Relaxed structures: Fe6Ga2B

One point defect at a time was put into Fe6Ga2B: Fe vacancy (9-fold site); Ga vacancy; Fe-on-Ga antisite. The perfect cell has 27 atoms. Its lattice was held, and the atoms relaxed.

Fe6Ga2B (P31m), spin-polarized, relaxed in r2SCAN:
{"group": "P31m", "cell": {"a": 6.433, "c": 2.915}, "sites": [["B", "1a", 0, 0, 0.5002], ["Fe", "3c", 0, 0.36, 0.4999], ["Fe", "3c", 0, 0.7603, 0], ["Ga", "2b", "1/3", "2/3", 0]]}

Fe6Ga2B (P31m), spin-polarized, relaxed in PBEsol:
{"group": "P31m", "cell": {"a": 6.339, "c": 2.84}, "sites": [["B", "1a", 0, 0, 0.4998], ["Fe", "3c", 0, 0.3683, 0.5], ["Fe", "3c", 0, 0.7625, 0], ["Ga", "2b", "1/3", "2/3", 0.0001]]}

A neutral Fe vacancy (9-fold site) in Fe6Ga2B (P31m), 27-atom cell, spin-polarized, relaxed in r2SCAN:
26
Lattice="3.2166 5.5713 -2.9152 3.2166 -5.5713 -2.9152 -6.4332 0 -2.9152" pbc="T T T"
B -0.032 0 -7.283
Fe -0.774 -1.369 -5.827
Fe 1.489 0 -5.831
Fe -0.774 1.369 -5.827
Ga 0.024 -3.815 -5.737
Ga 0.024 3.815 -5.737
Fe -2.091 -3.54 -4.353
Fe 1.161 -2.036 -4.381
Fe -2.3 0 -4.362
B -0.016 0 -4.37
Fe 4.125 0 -4.366
Fe 1.161 2.036 -4.381
Fe -2.091 3.54 -4.353
Fe 2.454 -4.275 -2.956
Ga 0.018 -3.794 -2.979
Ga 0.018 3.794 -2.979
Fe 2.454 4.275 -2.956
Ga 3.208 -1.877 -2.922
Fe -0.747 -1.326 -2.9
Fe -4.917 0 -2.905
Fe 1.571 0 -2.942
Fe -0.747 1.326 -2.9
Ga 3.208 1.877 -2.922
Fe 1.16 -1.993 -1.456
B 0.057 0 -1.491
Fe 1.16 1.993 -1.456

A neutral Fe vacancy (9-fold site) in Fe6Ga2B (P31m), 27-atom cell, spin-polarized, relaxed in PBEsol:
26
Lattice="3.1697 5.4901 -2.8398 3.1697 -5.4901 -2.8398 -6.3394 0 -2.8398" pbc="T T T"
B -0.034 0 -7.101
Ga 3.184 -1.733 -5.747
Fe -0.754 -1.347 -5.675
Fe 1.451 0 -5.671
Fe -0.754 1.347 -5.675
Ga 3.184 1.733 -5.747
Fe 1.153 -2.036 -4.271
Fe -2.287 0 -4.259
Fe 4.057 0 -4.264
Fe 1.153 2.036 -4.271
Fe -2.05 -3.449 -4.243
B -0.022 0 -4.248
Fe -2.05 3.449 -4.243
Fe 2.422 -4.192 -2.88
Ga 3.156 -1.82 -2.851
Fe 1.515 0 -2.864
Ga 3.156 1.82 -2.851
Fe 2.422 4.192 -2.88
Ga -3.15 -1.713 -2.752
Fe -0.731 -1.317 -2.811
Fe -4.868 0 -2.828
Fe -0.731 1.317 -2.811
Ga -3.15 1.713 -2.752
Fe 1.173 -2.034 -1.419
B 0.06 0 -1.437
Fe 1.173 2.034 -1.419

A neutral Ga vacancy in Fe6Ga2B (P31m), 27-atom cell, spin-polarized, relaxed in r2SCAN:
{"group": "R3", "cell": {"a": 11.143, "c": 8.746}, "sites": [["B", "9b", 0.0001, 0.665, 0.8336], ["Fe", "9b", 0.0774, 0.8343, 0.3346], ["Fe", "9b", 0.079, 0.8261, 0.9997], ["Fe", "9b", 0.0794, 0.8264, 0.6663], ["Fe", "9b", 0.2114, 0.4517, 0.1647], ["Fe", "9b", 0.2123, 0.4539, 0.8364], ["Fe", "9b", 0.213, 0.0945, 0.8322], ["Ga", "3a", 0, 0, 0.0064], ["Ga", "3a", 0, 0, 0.6582], ["Ga", "9b", 0.0013, 0.3344, 0.6665]]}

A neutral Ga vacancy in Fe6Ga2B (P31m), 27-atom cell, spin-polarized, relaxed in PBEsol:
{"group": "R3", "cell": {"a": 10.98, "c": 8.519}, "sites": [["B", "9b", 0.0029, 0.6688, 0.8338], ["Fe", "9b", 0.0783, 0.8239, 0.3344], ["Fe", "9b", 0.0785, 0.5863, 0.3333], ["Fe", "9b", 0.0801, 0.8321, 0.0002], ["Fe", "9b", 0.2024, 0.0854, 0.8414], ["Fe", "9b", 0.2038, 0.0855, 0.1585], ["Fe", "9b", 0.212, 0.0914, 0.499], ["Ga", "3a", 0, 0, 0.331], ["Ga", "3a", 0, 0, 0.6672], ["Ga", "9b", 0.0029, 0.3334, 0.3333]]}

A neutral Fe-on-Ga antisite in Fe6Ga2B (P31m), 27-atom cell, spin-polarized, relaxed in r2SCAN:
{"group": "R3", "cell": {"a": 11.143, "c": 8.746}, "sites": [["B", "9b", 0.001, 0.6672, 0.8338], ["Fe", "3a", 0, 0, 0.3192], ["Fe", "9b", 0.0777, 0.8244, 0.6668], ["Fe", "9b", 0.0799, 0.5866, 0.0003], ["Fe", "9b", 0.0803, 0.5863, 0.6677], ["Fe", "9b", 0.2087, 0.091, 0.8355], ["Fe", "9b", 0.2117, 0.4504, 0.8354], ["Fe", "9b", 0.2121, 0.0928, 0.4971], ["Ga", "3a", 0, 0, 0.011], ["Ga", "3a", 0, 0, 0.658], ["Ga", "9b", 0.0021, 0.3354, 0.3339]]}

A neutral Fe-on-Ga antisite in Fe6Ga2B (P31m), 27-atom cell, spin-polarized, relaxed in PBEsol:
{"group": "R3", "cell": {"a": 10.98, "c": 8.519}, "sites": [["B", "9b", 0.0012, 0.6667, 0.1669], ["Fe", "3a", 0, 0, 0.9959], ["Fe", "9b", 0.0782, 0.8246, 0.333], ["Fe", "9b", 0.0785, 0.8251, 0.6674], ["Fe", "9b", 0.0793, 0.8267, 0.0001], ["Fe", "9b", 0.2054, 0.0846, 0.5001], ["Fe", "9b", 0.2108, 0.4543, 0.5037], ["Fe", "9b", 0.2114, 0.0902, 0.1633], ["Ga", "3a", 0, 0, 0.3221], ["Ga", "3a", 0, 0, 0.6788], ["Ga", "9b", 0.0008, 0.3354, 0]]}
